Relaxed structures: GaAlAsSb

In GaAlAsSb at 1 GPa, every Al atom was replaced by B or In. Each began in the structure of GaAlAsSb, and the atoms and the lattice relaxed at 1 GPa within its symmetry.

GaBAsSb (R3m), at 1 GPa, relaxed in PBE (Quantum ESPRESSO):
{"group": "R3m", "cell": {"a": 3.31, "c": 25.284}, "sites": [["As", "3a", 0, 0, 0.3639], ["B", "3a", 0, 0, 0.0047], ["Ga", "3a", 0, 0, 0.4699], ["Sb", "3a", 0, 0, 0.9115]]}

GaInAsSb (R3m), at 1 GPa, relaxed in PBE (Quantum ESPRESSO):
{"group": "R3m", "cell": {"a": 4.358, "c": 21.339}, "sites": [["As", "3a", 0, 0, 0.3794], ["Ga", "3a", 0, 0, 0.4955], ["In", "3a", 0, 0, 0.0043], ["Sb", "3a", 0, 0, 0.8707]]}
